Relaxed structures: AgCu2PS4

In AgCu2PS4, every S atom was replaced by O or Te. Each began in the structure of AgCu2PS4, and the atoms and the lattice relaxed within its symmetry.

AgCu2PS4 (I-42m), relaxed in r2SCAN (VASP):
{"group": "I-42m", "cell": {"a": 5.499, "c": 9.724}, "sites": [["Ag", "2a", 0, 0, 0], ["Cu", "4d", 0, 0.5, 0.25], ["P", "2b", 0, 0, 0.5], ["S", "8i", 0.2136, 0.2136, 0.6274]]}

AgCu2PS4 (I-42m), relaxed in PBEsol (VASP):
{"group": "I-42m", "cell": {"a": 5.416, "c": 9.776}, "sites": [["Ag", "2a", 0, 0, 0], ["Cu", "4d", 0, 0.5, 0.25], ["P", "2b", 0, 0, 0.5], ["S", "8i", 0.2177, 0.2177, 0.6281]]}

AgCu2PS4 (I-42m), relaxed in N12 (VASP):
{"group": "I-42m", "cell": {"a": 5.447, "c": 9.743}, "sites": [["Ag", "2a", 0, 0, 0], ["Cu", "4d", 0, 0.5, 0.25], ["P", "2b", 0, 0, 0.5], ["S", "8i", 0.2132, 0.2132, 0.6262]]}

AgCu2PS4 (I-42m), relaxed in PBE0 (VASP):
{"group": "I-42m", "cell": {"a": 5.539, "c": 9.761}, "sites": [["Ag", "2a", 0, 0, 0], ["Cu", "4d", 0, 0.5, 0.25], ["P", "2b", 0, 0, 0.5], ["S", "8i", 0.2109, 0.2109, 0.6253]]}

AgCu2PS4 (I-42m), relaxed in WC (SIESTA):
{"group": "I-42m", "cell": {"a": 5.47, "c": 9.757}, "sites": [["Ag", "2a", 0, 0, 0], ["Cu", "4d", 0, 0.5, 0.25], ["P", "2b", 0, 0, 0.5], ["S", "8i", 0.2183, 0.2183, 0.6286]]}

AgCu2PO4 (I-42m), unstable to distortion according to a learned potential, relaxed in PBEsol (VASP):
{"group": "I-42m", "cell": {"a": 4.942, "c": 7.617}, "sites": [["Ag", "2a", 0, 0, 0], ["Cu", "4d", 0, 0.5, 0.25], ["O", "8i", 0.1809, 0.1809, 0.6197], ["P", "2b", 0, 0, 0.5]]}

AgCu2PTe4 (I-42m), relaxed in PBEsol (VASP):
{"group": "I-42m", "cell": {"a": 6.065, "c": 11.446}, "sites": [["Ag", "2a", 0, 0, 0], ["Cu", "4d", 0, 0.5, 0.25], ["P", "2b", 0, 0, 0.5], ["Te", "8i", 0.2363, 0.2363, 0.6346]]}

AgCu2PTe4 (I-42m), relaxed in N12 (VASP):
{"group": "I-42m", "cell": {"a": 6.111, "c": 11.368}, "sites": [["Ag", "2a", 0, 0, 0], ["Cu", "4d", 0, 0.5, 0.25], ["P", "2b", 0, 0, 0.5], ["Te", "8i", 0.2312, 0.2312, 0.6333]]}

AgCu2PTe4 (I-42m), relaxed in PBE0 (VASP):
{"group": "I-42m", "cell": {"a": 6.167, "c": 11.4}, "sites": [["Ag", "2a", 0, 0, 0], ["Cu", "4d", 0, 0.5, 0.25], ["P", "2b", 0, 0, 0.5], ["Te", "8i", 0.2285, 0.2285, 0.632]]}

AgCu2PTe4 (I-42m), relaxed in WC (SIESTA):
{"group": "I-42m", "cell": {"a": 6.143, "c": 11.494}, "sites": [["Ag", "2a", 0, 0, 0], ["Cu", "4d", 0, 0.5, 0.25], ["P", "2b", 0, 0, 0.5], ["Te", "8i", 0.2365, 0.2365, 0.6345]]}
